Relaxed structures: AgCu2GaS4

In AgCu2GaS4, one Ga atom in 4 was replaced by Si or Sn. All runs used one cell of 32 atoms, in which the atoms and the lattice relaxed.

Si substituting for Ga in AgCu2GaS4 (I-42m), 1 in 4, relaxed in r2SCAN:
{"group": "I-4m2", "cell": {"a": 7.707, "c": 20.605}, "sites": [["Ag", "4e", 0, 0, 0.2467], ["Ag", "4f", 0, 0.5, 0.5006], ["Cu", "16j", 0.247, 0.2506, 0.6246], ["Ga", "2a", 0, 0, 0], ["Ga", "2c", 0, 0.5, 0.25], ["Ga", "2d", 0, 0.5, 0.75], ["S", "8i", 0, 0.2229, 0.4371], ["S", "8i", 0, 0.2336, 0.9326], ["S", "8i", 0, 0.2633, 0.6837], ["S", "8i", 0, 0.2695, 0.1807], ["Si", "2b", 0, 0, 0.5]]}

Si substituting for Ga in AgCu2GaS4 (I-42m), 1 in 4, relaxed in PBEsol:
{"group": "I-4m2", "cell": {"a": 7.602, "c": 20.626}, "sites": [["Ag", "4e", 0, 0, 0.2468], ["Ag", "4f", 0, 0.5, 0.5006], ["Cu", "16j", 0.2469, 0.2497, 0.6244], ["Ga", "2a", 0, 0, 0], ["Ga", "2c", 0, 0.5, 0.25], ["Ga", "2d", 0, 0.5, 0.75], ["S", "8i", 0, 0.2266, 0.4366], ["S", "8i", 0, 0.2365, 0.9323], ["S", "8i", 0, 0.2601, 0.6835], ["S", "8i", 0, 0.2665, 0.1804], ["Si", "2b", 0, 0, 0.5]]}

Si substituting for Ga in AgCu2GaS4 (I-42m), 1 in 4, relaxed in HSE06:
{"group": "I-4m2", "cell": {"a": 7.791, "c": 20.424}, "sites": [["Ag", "4e", 0, 0, 0.2473], ["Ag", "4f", 0, 0.5, 0.5009], ["Cu", "16j", 0.2467, 0.251, 0.6249], ["Ga", "2a", 0, 0, 0], ["Ga", "2c", 0, 0.5, 0.25], ["Ga", "2d", 0, 0.5, 0.75], ["S", "8i", 0, 0.222, 0.4377], ["S", "8i", 0, 0.2331, 0.9329], ["S", "8i", 0, 0.2645, 0.6839], ["S", "8i", 0, 0.2689, 0.1815], ["Si", "2b", 0, 0, 0.5]]}

Sn substituting for Ga in AgCu2GaS4 (I-42m), 1 in 4, relaxed in r2SCAN:
{"group": "I-4m2", "cell": {"a": 7.729, "c": 20.989}, "sites": [["Ag", "4e", 0, 0, 0.2519], ["Ag", "4f", 0, 0.5, 0.503], ["Cu", "16j", 0.2447, 0.2482, 0.8727], ["Ga", "2a", 0, 0, 0], ["Ga", "2c", 0, 0.5, 0.25], ["Ga", "2d", 0, 0.5, 0.75], ["S", "8i", 0, 0.2326, 0.9323], ["S", "8i", 0, 0.2469, 0.4286], ["S", "8i", 0, 0.2638, 0.1846], ["S", "8i", 0, 0.2672, 0.6831], ["Sn", "2b", 0, 0, 0.5]]}

Sn substituting for Ga in AgCu2GaS4 (I-42m), 1 in 4, relaxed in PBEsol:
{"group": "I-4m2", "cell": {"a": 7.627, "c": 20.994}, "sites": [["Ag", "4e", 0, 0, 0.2518], ["Ag", "4f", 0, 0.5, 0.5023], ["Cu", "16j", 0.2451, 0.2483, 0.8729], ["Ga", "2a", 0, 0, 0], ["Ga", "2c", 0, 0.5, 0.25], ["Ga", "2d", 0, 0.5, 0.75], ["S", "8i", 0, 0.236, 0.9322], ["S", "8i", 0, 0.2507, 0.4279], ["S", "8i", 0, 0.2608, 0.1843], ["S", "8i", 0, 0.2642, 0.6828], ["Sn", "2b", 0, 0, 0.5]]}

Sn substituting for Ga in AgCu2GaS4 (I-42m), 1 in 4, relaxed in HSE06:
{"group": "I-4m2", "cell": {"a": 7.822, "c": 20.745}, "sites": [["Ag", "4e", 0, 0, 0.2516], ["Ag", "4f", 0, 0.5, 0.5034], ["Cu", "16j", 0.2445, 0.2487, 0.8726], ["Ga", "2a", 0, 0, 0], ["Ga", "2c", 0, 0.5, 0.25], ["Ga", "2d", 0, 0.5, 0.75], ["S", "8i", 0, 0.2318, 0.9324], ["S", "8i", 0, 0.2457, 0.4296], ["S", "8i", 0, 0.2643, 0.185], ["S", "8i", 0, 0.2674, 0.6837], ["Sn", "2b", 0, 0, 0.5]]}
